Computed properties of La4BiAs2Te (P2/m)

La4BiAs2Te was modelled from La4SbAs2Te (P2/m) by replacing Sb by Bi.

Our DFT code relaxed the cell in r2SCAN, with our DFT code's soft PAW datasets, plane waves to 500 eV, Gaussian smearing of 0.1 eV. A copy was also relaxed with the hybrid HSE06 (our DFT code) and PBEsol (our DFT code).

Computing times, on virtual CPUs of a shared AMD EPYC server
Method | k-points | One run
r2SCAN (our DFT code) | 5×8×5 | 2.1 min on 1 CPU
PBEsol (our DFT code) | 5×8×5 | 63 s on 1 CPU
TM (VASP) | 5×8×5 | not given
r2SCAN+SOC (our DFT code) | 5×8×5 | 3.2 min on 4 CPUs
HSE06 (our DFT code) | 4×7×4 | 92 s on 4 CPUs
HSE12 (our DFT code) | 4×7×4 | 84 s on 4 CPUs
One run is the wall time to compute the 8-atom cell from scratch, at fixed geometry with those k-points, plus any analysis of its bands, orbitals and charges, which differs between methods.

HSE06 tends to make a metal's bands too wide and its moments too large, so a GGA is often nearer to measurement. The density of states is a broadened average over interpolated bands, and can be 20% or more from the value at the Fermi level itself.

Property | Method and value
Formation energy (eV/atom) | r2SCAN gives −1.747, HSE06 gives −1.733, PBEsol gives −1.469
Volume per atom (Å³) | r2SCAN gives 32.51, HSE06 gives 32.10, PBEsol gives 31.09
Bulk modulus (GPa) | r2SCAN gives 62, HSE06 gives 63, PBEsol gives 64
Density of states at E_F (states/eV per atom) | r2SCAN gives 0.33, HSE06 gives 0.28, PBEsol gives 0.34
Shear modulus (GPa) | r2SCAN gives 36, HSE06 gives 37, PBEsol gives 36
Debye temperature from elasticity (K) | r2SCAN gives 242, HSE06 gives 245, PBEsol gives 238

It has no band gap in r2SCAN, and the states at the Fermi level are mainly La d. It has none in HSE06 or HSE12 either. PBEsol in the program GPAW has no result, as it didn't converge within the allowed steps. LDA in the program GPAW has no result, as it didn't converge within the allowed steps.

At 0 K, PBEsol finds no imaginary vibration at the zone centre.

The crystal is monoclinic (P2/m). Its primitive cell in fractional coordinates:
a, b, c = 7.774, 4.493, 7.885 Å; α, β, γ = 90°, 109.19°, 90°
As 0 0.5 0.5
As 0.5 0 0.5
Bi 0 0 0
Te 0.5 0.5 0
La 0.2407 0 0.7269
La 0.7593 0 0.2731
La 0.2557 0.5 0.2709
La 0.7443 0.5 0.7291